Relaxed structures: Ga3N2P

One point defect at a time was put into Ga3N2P: P vacancy; Ga vacancy (next to 2 N and 2 P); Ga vacancy (next to 4 N). The perfect cell has 30 atoms. Its lattice was held, and the atoms relaxed.

Ga3N2P (I-4m2), relaxed in r2SCAN (VASP):
{"group": "I-4m2", "cell": {"a": 3.432, "c": 14.26}, "sites": [["Ga", "2b", 0, 0, 0.5], ["Ga", "4e", 0, 0, 0.1461], ["N", "4f", 0, 0.5, 0.5715], ["P", "2c", 0, 0.5, 0.25]]}

A neutral P vacancy in Ga3N2P (I-4m2), 30-atom cell, relaxed in r2SCAN (VASP):
{"group": "I-4", "cell": {"a": 7.674, "c": 14.26}, "sites": [["Ga", "2b", 0, 0, 0.5], ["Ga", "4e", 0, 0, 0.1492], ["Ga", "8g", 0.0788, 0.3422, 0.6446], ["Ga", "8g", 0.0905, 0.2933, 0.3525], ["Ga", "8g", 0.1043, 0.2954, 0.0036], ["N", "4f", 0, 0.5, 0.0743], ["N", "8g", 0.0923, 0.8003, 0.9273], ["N", "8g", 0.1026, 0.7992, 0.5705], ["P", "8g", 0.1309, 0.8074, 0.2534]]}

A neutral P vacancy in Ga3N2P (I-4m2), 30-atom cell, relaxed in PBEsol (VASP):
{"group": "I-4", "cell": {"a": 7.648, "c": 14.263}, "sites": [["Ga", "2b", 0, 0, 0.5], ["Ga", "4e", 0, 0, 0.1489], ["Ga", "8g", 0.0783, 0.3431, 0.6449], ["Ga", "8g", 0.0903, 0.2932, 0.3528], ["Ga", "8g", 0.1044, 0.2955, 0.0036], ["N", "4f", 0, 0.5, 0.0741], ["N", "8g", 0.0924, 0.8002, 0.9272], ["N", "8g", 0.1025, 0.7992, 0.5707], ["P", "8g", 0.1313, 0.8074, 0.2534]]}

A neutral Ga vacancy (next to 2 N and 2 P) in Ga3N2P (I-4m2), 30-atom cell, relaxed in r2SCAN (VASP):
29
Lattice="-3.4319 -6.8638 0 6.8638 -3.4319 0 -1.7159 5.1478 7.1298" pbc="T T T"
N 1.729 -6.88 0.99
N -1.721 -3.437 1.012
N 1.721 -3.426 1.012
N 5.134 -3.416 0.99
N -1.716 -6.864 1.103
Ga 3.407 -6.906 2.031
Ga 0 -3.432 2.036
Ga 3.457 -3.389 2.031
Ga 0.037 -6.905 2.053
Ga -0.037 0.041 2.053
P 3.432 -5.148 3.543
P -0.17 -5.157 3.577
P 0.17 -1.707 3.577
P 4.019 -1.717 3.678
P -0.587 1.717 3.678
Ga 1.668 -5.107 5.063
Ga -1.668 -1.757 5.063
Ga 1.942 -1.695 5.09
Ga 1.49 1.695 5.09
N -1.761 -3.482 6.093
N 1.761 -3.382 6.093
N 1.716 0 6.097
N -1.706 -0.211 6.164
N -1.726 3.643 6.164
Ga 0 -3.432 7.077
Ga -3.352 -0.026 7.1
Ga -0.049 -0.018 7.08
Ga 3.481 0.018 7.08
Ga -0.08 3.458 7.1

A neutral Ga vacancy (next to 2 N and 2 P) in Ga3N2P (I-4m2), 30-atom cell, relaxed in PBEsol (VASP):
29
Lattice="-3.4204 -6.8407 0 6.8407 -3.4204 0 -1.7102 5.1305 7.1316" pbc="T T T"
N 1.722 -6.857 0.993
N -1.715 -3.427 1.009
N 1.715 -3.414 1.009
N 5.119 -3.404 0.993
N -1.71 -6.841 1.099
Ga 3.398 -6.892 2.031
Ga 0 -3.42 2.03
Ga 3.442 -3.37 2.031
Ga 0.034 -6.893 2.056
Ga -0.034 0.052 2.056
P 3.42 -5.131 3.542
P -0.172 -5.14 3.576
P 0.172 -1.701 3.576
P 4.003 -1.714 3.699
P -0.582 1.714 3.699
Ga 1.66 -5.091 5.065
Ga -1.66 -1.75 5.065
Ga 1.934 -1.689 5.094
Ga 1.486 1.689 5.094
N -1.754 -3.469 6.095
N 1.754 -3.372 6.095
N 1.71 0 6.101
N -1.698 -0.196 6.15
N -1.723 3.617 6.15
Ga 0 -3.42 7.08
Ga -3.338 -0.025 7.098
Ga -0.049 -0.018 7.082
Ga 3.469 0.018 7.082
Ga -0.082 3.446 7.098

A neutral Ga vacancy (next to 4 N) in Ga3N2P (I-4m2), 30-atom cell, relaxed in r2SCAN (VASP):
{"group": "I-4", "cell": {"a": 7.674, "c": 14.26}, "sites": [["Ga", "4f", 0, 0.5, 0.1055], ["Ga", "8g", 0.0939, 0.7988, 0.2491], ["Ga", "8g", 0.0956, 0.7961, 0.8879], ["Ga", "8g", 0.0994, 0.7913, 0.6131], ["N", "4e", 0, 0, 0.3218], ["N", "8g", 0.1046, 0.3047, 0.1777], ["N", "8g", 0.1119, 0.274, 0.8266], ["P", "2a", 0, 0, 0], ["P", "8g", 0.1013, 0.2966, 0.5014]]}

A neutral Ga vacancy (next to 4 N) in Ga3N2P (I-4m2), 30-atom cell, relaxed in PBEsol (VASP):
{"group": "I-4", "cell": {"a": 7.648, "c": 14.263}, "sites": [["Ga", "4e", 0, 0, 0.1446], ["Ga", "8g", 0.0937, 0.2986, 0.9988], ["Ga", "8g", 0.0958, 0.296, 0.6375], ["Ga", "8g", 0.098, 0.2905, 0.3641], ["N", "4f", 0, 0.5, 0.0714], ["N", "8g", 0.1049, 0.805, 0.9276], ["N", "8g", 0.1112, 0.7748, 0.576], ["P", "2d", 0, 0.5, 0.75], ["P", "8g", 0.1022, 0.7952, 0.251]]}
